Relaxed structures: Ag2Te

Biaxial strain was applied to Ag2Te in the (010) plane. Positive strain is tensile. The atoms and the rest of the lattice relaxed, so that the only stress is the imposed one.

Ag2Te (P21/c), relaxed in PBEsol (SIESTA):
{"group": "P2_1/c", "cell": {"a": 7.851, "b": 4.384, "c": 9.177, "beta": 124.28}, "sites": [["Ag", "4e", 0.0325, 0.1239, 0.6559], ["Ag", "4e", 0.3235, 0.6343, 0.8389], ["Te", "4e", 0.2801, 0.1391, 0.0369]]}

Ag2Te (P21/c), -0.8% biaxial strain in the (010) plane, relaxed in r2SCAN (VASP):
{"group": "P2_1/c", "cell": {"a": 7.931, "b": 4.541, "c": 8.98, "beta": 121.86}, "sites": [["Ag", "4e", 0.0328, 0.1161, 0.6593], ["Ag", "4e", 0.3346, 0.6454, 0.8468], ["Te", "4e", 0.273, 0.1466, 0.0319]]}

Ag2Te (P21/c), -0.8% biaxial strain in the (010) plane, relaxed in PBE (VASP):
{"group": "P2_1/c", "cell": {"a": 7.952, "b": 4.572, "c": 9.052, "beta": 121.88}, "sites": [["Ag", "4e", 0.0332, 0.1209, 0.6585], ["Ag", "4e", 0.3344, 0.6437, 0.8457], ["Te", "4e", 0.2736, 0.1455, 0.0312]]}

Ag2Te (P21/c), -0.8% biaxial strain in the (010) plane, relaxed in PBEsol (SIESTA):
{"group": "P2_1/c", "cell": {"a": 7.78, "b": 4.423, "c": 9.113, "beta": 124.15}, "sites": [["Ag", "4e", 0.0332, 0.1246, 0.6558], ["Ag", "4e", 0.3229, 0.6347, 0.8383], ["Te", "4e", 0.2804, 0.138, 0.0367]]}

Ag2Te (P21/c), +0.8% biaxial strain in the (010) plane, relaxed in r2SCAN (VASP):
{"group": "P2_1/c", "cell": {"a": 8.059, "b": 4.459, "c": 9.125, "beta": 121.86}, "sites": [["Ag", "4e", 0.0329, 0.1175, 0.6592], ["Ag", "4e", 0.3356, 0.6429, 0.8467], ["Te", "4e", 0.2719, 0.1467, 0.0308]]}

Ag2Te (P21/c), +0.8% biaxial strain in the (010) plane, relaxed in PBE (VASP):
{"group": "P2_1/c", "cell": {"a": 8.08, "b": 4.49, "c": 9.198, "beta": 121.88}, "sites": [["Ag", "4e", 0.0332, 0.1214, 0.6584], ["Ag", "4e", 0.3355, 0.6415, 0.846], ["Te", "4e", 0.2724, 0.1459, 0.0302]]}

Ag2Te (P21/c), +0.8% biaxial strain in the (010) plane, relaxed in PBEsol (SIESTA):
{"group": "P2_1/c", "cell": {"a": 7.905, "b": 4.337, "c": 9.26, "beta": 124.15}, "sites": [["Ag", "4e", 0.033, 0.1203, 0.6568], ["Ag", "4e", 0.3253, 0.6307, 0.8402], ["Te", "4e", 0.2792, 0.1372, 0.0368]]}

Ag2Te (P21/c), +1.6% biaxial strain in the (010) plane, relaxed in r2SCAN (VASP):
{"group": "P2_1/c", "cell": {"a": 8.123, "b": 4.42, "c": 9.197, "beta": 121.86}, "sites": [["Ag", "4e", 0.0332, 0.1177, 0.6592], ["Ag", "4e", 0.3362, 0.6415, 0.8465], ["Te", "4e", 0.2713, 0.1467, 0.0302]]}

Ag2Te (P21/c), +1.6% biaxial strain in the (010) plane, relaxed in PBE (VASP):
{"group": "P2_1/c", "cell": {"a": 8.144, "b": 4.451, "c": 9.271, "beta": 121.88}, "sites": [["Ag", "4e", 0.0332, 0.1218, 0.6583], ["Ag", "4e", 0.3362, 0.6405, 0.8461], ["Te", "4e", 0.2717, 0.146, 0.0297]]}

Ag2Te (P21/c), +1.6% biaxial strain in the (010) plane, relaxed in PBEsol (SIESTA):
{"group": "P2_1/c", "cell": {"a": 7.968, "b": 4.292, "c": 9.333, "beta": 124.15}, "sites": [["Ag", "4e", 0.0331, 0.1186, 0.6573], ["Ag", "4e", 0.3265, 0.6292, 0.8413], ["Te", "4e", 0.2788, 0.1361, 0.0373]]}

Ag2Te (P21/c), +1.6% biaxial strain in the (010) plane, other dimensions held, relaxed in r2SCAN (VASP):
{"group": "P2_1/c", "cell": {"a": 8.123, "b": 4.499, "c": 9.197, "beta": 121.86}, "sites": [["Ag", "4e", 0.0336, 0.113, 0.66], ["Ag", "4e", 0.3364, 0.6417, 0.8482], ["Te", "4e", 0.2705, 0.1497, 0.0293]]}

Ag2Te (P21/c), +1.6% biaxial strain in the (010) plane, other dimensions held, relaxed in PBE (VASP):
{"group": "P2_1/c", "cell": {"a": 8.144, "b": 4.53, "c": 9.271, "beta": 121.88}, "sites": [["Ag", "4e", 0.0337, 0.1179, 0.6591], ["Ag", "4e", 0.3363, 0.6406, 0.8477], ["Te", "4e", 0.2708, 0.1491, 0.0286]]}

Ag2Te (P21/c), +1.6% biaxial strain in the (010) plane, other dimensions held, relaxed in PBEsol (SIESTA):
{"group": "P2_1/c", "cell": {"a": 7.968, "b": 4.378, "c": 9.333, "beta": 124.15}, "sites": [["Ag", "4e", 0.033, 0.1195, 0.6573], ["Ag", "4e", 0.3253, 0.6302, 0.841], ["Te", "4e", 0.2779, 0.139, 0.0358]]}
